Relaxed structures: Ge2Si

The crystal structure of Ge2Si was changed from Cmcm to MoSi2 type or AlB2 type. The composition was held, and the atoms and the lattice relaxed within each structure's symmetry.

Ge2Si (Cmcm), relaxed in PBE (GPAW):
{"group": "Cmcm", "cell": {"a": 3.994, "b": 20.709, "c": 6.574}, "sites": [["Ge", "8f", 0, 0.0572, 0.5591], ["Ge", "8f", 0, 0.2795, 0.0604], ["Si", "8f", 0, 0.3891, 0.5687]]}

Ge2Si (I4/mmm), relaxed in PBE (GPAW):
{"group": "I4/mmm", "cell": {"a": 3.255, "c": 10.576}, "sites": [["Ge", "4e", 0, 0, 0.3621], ["Si", "2a", 0, 0, 0]]}
